Crystal record: CsRbH2Br2Cl2 (C2)

CsRbH2Br2Cl2 was built from CsRbH2Cl4 (I422) by replacing 50% of the Cl by Br in an ordered pattern.

HSE06: hybrid DFT (VASP), gave the structure
r2SCAN: meta-GGA DFT (VASP), relaxed for itself
RPA@r2SCAN: random-phase approximation (VASP), at the HSE06 geometry

Computing times, on virtual CPUs of a shared Intel Xeon server
Method | k-points | One run
HSE06 (VASP) | 2×2×2 | not given
r2SCAN (VASP) | 5×5×5 | not given
rSCAN (GPAW) | 5×5×5 | 2.6 min on 4 CPUs
SCAN+rVV10 (VASP) | 5×5×5 | not given
r2SCAN50 (VASP) | 3×3×3 | not given
RPA@r2SCAN (VASP) | n/a | not given
One run is the wall time to compute the 8-atom cell from scratch, at fixed geometry with those k-points, plus any analysis of its bands, orbitals and charges, which differs between methods. Semilocal runs correct the energies, forces and stresses of HSE06 (VASP) and r2SCAN50 (VASP) for a coarse k-mesh, and a single run's time leaves them out. The RPA's time for a cell covers about twenty starts of its program, on the primitive cell and several k-meshes, which count as one run.

The formation energy's elemental references include the Br2 molecule. The RPA's numerical error is about 5 meV per atom in a crystal with a clear gap and 15 in one without, or at times three times that, so it doesn't resolve smaller differences. The HSE06 k-mesh is coarse, which can put its gap about 0.1 eV off.

The crystal is monoclinic, C2 (No. 5), with a = 11.542 Å, b = 7.702 Å, c = 7.430 Å, β = 128.6°. Its sites are H 4c (0.2443, 0.518, 0.219); Cl 4c (0.2426, 0.645, 0.083); Br 4c (0.2477, 0.337, 0.401); Rb 2b (0, 0.505, 1/2); Cs 2a (0, 0.995, 0).

At 0 K, PBEsol in the program VASP finds no imaginary vibration at the zone centre. Its HSE06 energy of mixing from CsRbH2Cl4 and CsRbH2Br4 in the I422 structure is −10 meV/atom. In RPA@r2SCAN (VASP), at the HSE06 geometry, this crystal's energy of mixing from CsRbH2Cl4 and CsRbH2Br4 in the I422 structure is −12.0 meV/atom.

Property | Method and value
Band gap (eV) | HSE06 gives 5.49, r2SCAN gives 5.13
Formation energy (eV/atom) | HSE06 gives −1.259, r2SCAN gives −1.364, RPA@r2SCAN gives −1.325
Volume per atom (Å³) | HSE06 gives 32.27, r2SCAN gives 30.97
Bulk modulus (GPa) | HSE06 gives 9, r2SCAN gives 12
Harmonic-mean electron mass (m_e) | r2SCAN gives 0.404

In HSE06 the gap is direct; the valence edge is mainly Br p; the conduction edge is mainly Br s, Cl s and Rb s. r2SCAN50 typically makes a semiconductor's gap 2.2 eV too wide. The hybrid r2SCAN50 in the program VASP disagrees on the band gap, giving 8.08 eV.